Monoclinic Cd5Zn5S2Te8 from first principles

The starting structure is that of Cd5STe4 (R3m), with half of the Cd replaced by Zn in one ordered arrangement.

The DFT code relaxed the cell in PBEsol, with the DFT code's soft PAW datasets, plane waves to 420 eV, Gaussian smearing of 0.02 eV. That geometry also served for r2SCAN+rVV10. A copy was also relaxed with the machine-learned potential MACE-MPA-0.

Computing times, on virtual CPUs of a shared Intel Xeon (Granite Rapids) server
Method | k-points | One run
PBEsol | 5×3×5 | 4.1 min on 8 CPUs
r2SCAN+rVV10 | 5×3×5 | 3.9 min on 4 CPUs
MACE-MPA-0 | n/a | under 1 s on 1 CPU
One run is the wall time to compute the 20-atom cell from scratch, at fixed geometry with those k-points, plus any analysis of its bands, orbitals and charges, which differs between methods.

Spin-orbit coupling is left out of the properties listed below, though the crystal holds Te. The formation energy's elemental references include the S8 molecule.

Property | PBEsol | MACE-MPA-0 | r2SCAN+rVV10
Band gap (eV) | 0.27 | n/a | 0.71
Formation energy (eV/atom) | −0.404 | −0.489 | n/a
Volume per atom (Å³) | 29.02 | 31.15 | n/a
Bulk modulus (GPa) | n/a | 41 | n/a

The PBEsol gap is so narrow that the bands may be crossed or inverted.

At 0 K, MACE-MPA-0 finds no imaginary vibration in a supercell of 40 atoms.

Monoclinic, Cm (No. 8), with a = 35.618 Å, b = 4.340 Å, c = 7.526 Å, β = 93.9°
S 2a (0.5756, 0, 0.509), 2a (0.0793, 0, 0.043)
Zn 2a (0.4019, 0, 0.805), 2a (0.5943, 0, 0.204), 2a (0.1960, 0, 0.391), 2a (0.3018, 0, 0.104), 2a (0.9003, 0, 0.298)
Cd 2a (0.5048, 0, 0.499), 2a (0.0939, 0, 0.696), 2a (0.6995, 0, 0.906), 2a (0.8006, 0, 0.596), 2a (0.0087, 0, 0.006)
Te 2a (0.1724, 0, 0.710), 2a (0.7775, 0, 0.939), 2a (0.8792, 0, 0.627), 2a (0.4760, 0, 0.829), 2a (0.6687, 0, 0.234), 2a (0.2701, 0, 0.407), 2a (0.3757, 0, 0.127), 2a (0.9736, 0, 0.320)